Relaxed structures: FeCoPd2P2

In FeCoPd2P2, one P atom in 8 was replaced by Cl, As or Sb. All runs used one cell of 24 atoms, in which the atoms and the lattice relaxed.

FeCoPd2P2 (P-4m2), relaxed in HSE12s:
{"group": "P-4m2", "cell": {"a": 3.585, "c": 5.667}, "sites": [["Co", "1b", 0.5, 0.5, 0], ["Fe", "1a", 0, 0, 0], ["P", "2g", 0, 0.5, 0.7907], ["Pd", "2g", 0, 0.5, 0.3887]]}

Cl substituting for P in FeCoPd2P2 (P-4m2), 1 in 8, relaxed in r2SCAN:
24
Lattice="0 7.2435 0 -7.2149 0 0 3.6075 3.6217 5.8247" pbc="T T T"
Fe -3.607 3.622 0.043
Fe -3.607 7.244 0.043
Co -5.423 5.433 0.074
Co -1.792 5.433 0.074
P -5.439 3.583 1.268
P -1.776 3.583 1.268
P -5.439 7.282 1.268
P -1.776 7.282 1.268
Pd 0 1.811 2.049
Pd -3.607 1.811 2.244
Pd -3.607 5.433 2.185
Pd 0 5.433 2.229
Pd -1.888 3.722 3.55
Pd 1.888 3.722 3.55
Pd -1.888 7.144 3.55
Pd 1.888 7.144 3.55
P -3.607 5.433 4.565
P 0 5.433 4.559
P -3.607 9.054 4.577
Cl 0 9.054 4.731
Co -1.785 5.433 5.81
Co 1.785 5.433 5.81
Fe -3.607 7.251 5.816
Fe -3.607 10.858 5.816

Cl substituting for P in FeCoPd2P2 (P-4m2), 1 in 8, relaxed in PBEsol:
24
Lattice="0 7.1786 0 -7.1526 0 0 3.5763 3.5893 5.7886" pbc="T T T"
Fe -3.576 3.596 0.022
Co -5.369 5.384 0.049
Co -1.783 5.384 0.049
Fe -3.576 7.172 0.022
P -5.387 3.557 1.28
P -1.766 3.557 1.28
P -5.387 7.211 1.28
P -1.766 7.211 1.28
Pd 0 1.795 2.054
Pd -3.576 1.795 2.205
Pd -3.576 5.384 2.153
Pd 0 5.384 2.192
Pd -1.876 3.692 3.559
Pd 1.876 3.692 3.559
Pd -1.876 7.076 3.559
Pd 1.876 7.076 3.559
P -3.576 5.384 4.522
P 0 5.384 4.508
P -3.576 8.973 4.522
Cl 0 8.973 4.679
Co -1.769 5.384 5.78
Co 1.769 5.384 5.78
Fe -3.576 7.188 5.785
Fe -3.576 10.759 5.785

Cl substituting for P in FeCoPd2P2 (P-4m2), 1 in 8, relaxed in HSE06:
24
Lattice="0 7.1962 0 -7.1721 0 0 3.586 3.5981 5.7785" pbc="T T T"
Fe -3.586 3.604 0.052
Co -5.392 5.397 0.074
Co -1.781 5.397 0.074
Fe -3.586 7.191 0.052
P -5.415 3.558 1.248
P -1.757 3.558 1.248
P -5.415 7.237 1.248
P -1.757 7.237 1.248
Pd 0 1.799 2.046
Pd -3.586 1.799 2.207
Pd -3.586 5.397 2.187
Pd 0 5.397 2.196
Pd -1.868 3.69 3.519
Pd 1.868 3.69 3.519
Pd -1.868 7.105 3.519
Pd 1.868 7.105 3.519
P -3.586 5.397 4.542
P 0 5.397 4.522
P -3.586 8.995 4.541
Cl 0 8.995 4.719
Co -1.768 5.397 5.763
Co 1.768 5.397 5.763
Fe -3.586 7.205 5.767
Fe -3.586 10.786 5.767

Cl substituting for P in FeCoPd2P2 (P-4m2), 1 in 8, relaxed in HSE12s:
24
Lattice="0 7.1842 0 -7.1793 0 0 3.5896 3.5921 5.7577" pbc="T T T"
Fe -3.59 3.6 0.082
Co -5.415 5.388 0.099
Co -1.764 5.388 0.099
Fe -3.59 7.176 0.082
P -5.441 3.546 1.241
P -1.738 3.546 1.241
P -5.441 7.231 1.241
P -1.738 7.231 1.241
Pd 0 1.796 2.038
Pd -3.59 1.796 2.174
Pd -3.59 5.388 2.204
Pd 0 5.388 2.169
Pd -1.868 3.683 3.496
Pd 1.868 3.683 3.496
Pd -1.868 7.093 3.496
Pd 1.868 7.093 3.496
P -3.59 5.388 4.529
P 0 5.388 4.5
P -3.59 8.98 4.532
Cl 0 8.98 4.68
Fe -3.59 3.588 5.738
Co -1.759 5.388 5.741
Co 1.759 5.388 5.741
Fe -3.59 7.188 5.738

As substituting for P in FeCoPd2P2 (P-4m2), 1 in 8, relaxed in r2SCAN:
24
Lattice="0 7.2548 0 -7.2318 0 0 3.6159 3.6274 5.8023" pbc="T T T"
Fe -3.616 0.032 0.046
Fe -3.616 3.595 0.046
Co -5.453 5.441 0.063
Co -1.779 5.441 0.063
P -5.435 3.612 1.239
P -1.797 3.612 1.239
P -5.435 7.27 1.239
P -1.797 7.27 1.239
Pd 0 1.814 2.112
Pd -3.616 5.441 2.241
Pd -3.616 1.814 2.277
Pd 0 5.441 2.271
Pd -1.822 3.64 3.544
Pd 1.822 3.64 3.544
Pd -1.822 7.242 3.544
Pd 1.822 7.242 3.544
As 0 9.068 4.503
P -3.616 5.441 4.553
P 0 5.441 4.577
P -3.616 9.068 4.585
Fe -3.616 3.631 5.79
Co -1.811 5.441 5.789
Co 1.811 5.441 5.789
Fe -3.616 7.251 5.79

As substituting for P in FeCoPd2P2 (P-4m2), 1 in 8, relaxed in PBEsol:
24
Lattice="0 7.1882 0 -7.167 0 0 3.5835 3.5941 5.7789" pbc="T T T"
Fe -3.583 0.031 0.044
Fe -3.583 3.563 0.044
Co -5.403 5.391 0.06
Co -1.764 5.391 0.06
P -5.386 3.579 1.256
P -1.781 3.579 1.256
P -5.386 7.203 1.256
P -1.781 7.203 1.256
Pd 0 1.797 2.093
Pd -3.583 1.797 2.24
Pd -3.583 5.391 2.206
Pd 0 5.391 2.232
Pd -1.81 3.616 3.556
Pd 1.81 3.616 3.556
Pd -1.81 7.167 3.556
Pd 1.81 7.167 3.556
P -3.583 5.391 4.514
P 0 5.391 4.533
P -3.583 8.985 4.541
As 0 8.985 4.467
Fe -3.583 3.597 5.767
Co -1.794 5.391 5.767
Co 1.794 5.391 5.767
Fe -3.583 7.185 5.767

As substituting for P in FeCoPd2P2 (P-4m2), 1 in 8, relaxed in HSE06:
24
Lattice="0 7.2161 0 -7.1873 0 0 3.5936 3.608 5.7472" pbc="T T T"
Fe -3.594 0.031 0.046
Fe -3.594 3.577 0.046
Co -5.418 5.412 0.063
Co -1.769 5.412 0.063
P -5.403 3.593 1.215
P -1.784 3.593 1.215
P -5.403 7.231 1.215
P -1.784 7.231 1.215
Pd 0 1.804 2.098
Pd -3.594 5.412 2.224
Pd -3.594 1.804 2.256
Pd 0 5.412 2.252
Pd -1.806 3.619 3.508
Pd 1.806 3.619 3.508
Pd -1.806 7.205 3.508
Pd 1.806 7.205 3.508
P -3.594 5.412 4.522
P 0 5.412 4.545
As 0 9.02 4.47
P -3.594 9.02 4.552
Fe -3.594 3.611 5.733
Co -1.8 5.412 5.735
Co 1.8 5.412 5.735
Fe -3.594 7.213 5.733

As substituting for P in FeCoPd2P2 (P-4m2), 1 in 8, relaxed in HSE12s:
24
Lattice="0 7.2124 0 -7.1714 0 0 3.5857 3.6062 5.7088" pbc="T T T"
Fe -3.586 0.032 0.049
Fe -3.586 3.574 0.049
Co -5.406 5.409 0.069
Co -1.766 5.409 0.069
P -5.393 3.588 1.195
P -1.779 3.588 1.195
P -5.393 7.23 1.195
P -1.779 7.23 1.195
Pd 0 1.803 2.083
Pd -3.586 5.409 2.213
Pd 0 5.409 2.247
Pd -3.586 1.803 2.251
Pd -1.8 3.613 3.477
Pd 1.8 3.613 3.477
Pd -1.8 7.206 3.477
Pd 1.8 7.206 3.477
As 0 9.015 4.449
P -3.586 5.409 4.5
P 0 5.409 4.528
P -3.586 9.015 4.536
Fe -3.586 3.61 5.692
Co -1.798 5.409 5.695
Co 1.798 5.409 5.695
Fe -3.586 7.209 5.692

Sb substituting for P in FeCoPd2P2 (P-4m2), 1 in 8, relaxed in r2SCAN:
24
Lattice="0 7.3191 0 -7.2642 0 0 3.6321 3.6595 5.8703" pbc="T T T"
Fe -3.632 0.084 0.119
Fe -3.632 3.575 0.119
Co -5.517 5.489 0.15
Co -1.747 5.489 0.15
P -5.48 3.622 1.247
P -1.784 3.622 1.247
P -5.48 7.357 1.247
P -1.784 7.357 1.247
Pd 0 1.83 1.981
Pd -3.632 5.489 2.251
Pd -3.632 1.83 2.37
Pd 0 5.489 2.351
Pd -1.853 3.701 3.56
Pd 1.853 3.701 3.56
Pd -1.853 7.277 3.56
Pd 1.853 7.277 3.56
Sb 0 9.149 4.472
P -3.632 5.489 4.585
P 0 5.489 4.659
P -3.632 9.149 4.678
Fe -3.632 3.669 5.832
Co -1.827 5.489 5.832
Co 1.827 5.489 5.832
Fe -3.632 7.31 5.832

Sb substituting for P in FeCoPd2P2 (P-4m2), 1 in 8, relaxed in PBEsol:
24
Lattice="0 7.2494 0 -7.196 0 0 3.598 3.6247 5.8454" pbc="T T T"
Fe -3.598 0.082 0.116
Fe -3.598 3.543 0.116
Co -5.462 5.437 0.146
Co -1.734 5.437 0.146
P -5.428 3.588 1.267
P -1.768 3.588 1.267
P -5.428 7.286 1.267
P -1.768 7.286 1.267
Pd 0 1.812 1.967
Pd -3.598 5.437 2.214
Pd -3.598 1.812 2.32
Pd 0 5.437 2.302
Pd -1.847 3.68 3.576
Pd 1.847 3.68 3.576
Pd -1.847 7.194 3.576
Pd 1.847 7.194 3.576
Sb 0 9.062 4.44
P -3.598 5.437 4.545
P 0 5.437 4.607
P -3.598 9.062 4.626
Fe -3.598 3.631 5.808
Co -1.808 5.437 5.807
Co 1.808 5.437 5.807
Fe -3.598 7.243 5.808

Sb substituting for P in FeCoPd2P2 (P-4m2), 1 in 8, relaxed in HSE06:
24
Lattice="0 7.2972 0 -7.2055 0 0 3.6028 3.6486 5.8123" pbc="T T T"
Fe -3.603 0.083 0.116
Fe -3.603 3.565 0.116
Co -5.472 5.473 0.155
Co -1.734 5.473 0.155
P -5.439 3.608 1.222
P -1.766 3.608 1.222
P -5.439 7.338 1.222
P -1.766 7.338 1.222
Pd 0 1.824 1.97
Pd -3.603 5.473 2.23
Pd -3.603 1.824 2.344
Pd 0 5.473 2.332
Pd -1.837 3.685 3.524
Pd 1.837 3.685 3.524
Pd -1.837 7.261 3.524
Pd 1.837 7.261 3.524
Sb 0 9.121 4.441
P -3.603 5.473 4.551
P 0 5.473 4.624
P -3.603 9.121 4.643
Fe -3.603 3.657 5.769
Co -1.812 5.473 5.773
Co 1.812 5.473 5.773
Fe -3.603 7.288 5.769

Sb substituting for P in FeCoPd2P2 (P-4m2), 1 in 8, relaxed in HSE12s:
24
Lattice="0 7.3078 0 -7.1894 0 0 3.5947 3.6539 5.7743" pbc="T T T"
Fe -3.595 0.087 0.124
Fe -3.595 3.567 0.124
Co -5.457 5.481 0.175
Co -1.733 5.481 0.175
P -5.433 3.604 1.198
P -1.756 3.604 1.198
P -5.433 7.358 1.198
P -1.756 7.358 1.198
Pd 0 1.827 1.955
Pd -3.595 5.481 2.206
Pd 0 5.481 2.342
Pd -3.595 1.827 2.363
Pd -1.833 3.693 3.487
Pd 1.833 3.693 3.487
Pd -1.833 7.269 3.487
Pd 1.833 7.269 3.487
Sb 0 9.135 4.422
P -3.595 5.481 4.518
P 0 5.481 4.615
P -3.595 9.135 4.642
Fe -3.595 3.669 5.72
Co -1.814 5.481 5.724
Co 1.814 5.481 5.724
Fe -3.595 7.293 5.72
